Sm2YCdZn4 (R-3m)

The starting structure is that of NdCdZn2 (Fm-3m), with half of the Cd replaced by Y and Nd replaced by Sm in one ordered arrangement.

VASP relaxed the cell in LDA, with PBE PAW potentials (Zn, Y_sv, Cd, Sm), a 500 eV cutoff, Gaussian smearing of 0.1 eV. That geometry also served for all-electron PBE (FLEUR). A copy was also relaxed with the machine-learned potential PET-OMat-S.

Computing times, on virtual CPUs of a shared server
Method | k-points | One run
LDA (VASP) | 9×9×9 | not given
PBE (FLEUR) | 9×9×9 | 16 min on 6 CPUs
PET-OMat-S | n/a | under 1 s on 1 CPU
One run is the wall time to compute the 8-atom cell from scratch, at fixed geometry with those k-points, plus any analysis of its bands, orbitals and charges, which differs between methods.

The density of states is a broadened average over interpolated bands, and can be 20% or more from the value at the Fermi level itself. LDA: Without U the 4f levels lie too near the Fermi level. PBE: The open 4f shell is treated as ordinary bands, which puts it at or too near the Fermi level, so gaps aren't realistic. The spins were started parallel, and another order may lie lower. The k-mesh alone can make changes of about 3% in the density of states, so its trend here is hardly resolved.

The crystal is trigonal (R-3m). Its primitive cell in extended XYZ format, in Å:
8
Lattice="0 2.4272 -4.204 0 -4.8544 0 -8.0045 2.4272 1.4013" pbc="T T T"
Zn -1.041 -2.427 -1.401
Zn -6.964 2.427 -1.401
Zn -4.992 0 -2.803
Zn -3.012 0 0
Y 0 0 0
Cd -4.002 2.427 -1.401
Sm -2.058 0 -2.803
Sm -5.946 0 0

Property | LDA | PET-OMat-S | PBE
Formation energy (eV/atom) | −0.283 | −0.330 | n/a
Spin moment per atom (μB) | 1.50 | n/a | 1.50
Volume per atom (Å³) | 20.42 | 22.43 | n/a
Bulk modulus (GPa) | n/a | 58 | n/a
Density of states at E_F (states/eV per atom) | 2.45 | n/a | 1.86

It has no band gap in LDA, and the states at the Fermi level are mainly Sm f.

At 0 K, PET-OMat-S finds no imaginary vibration in a supercell of 64 atoms.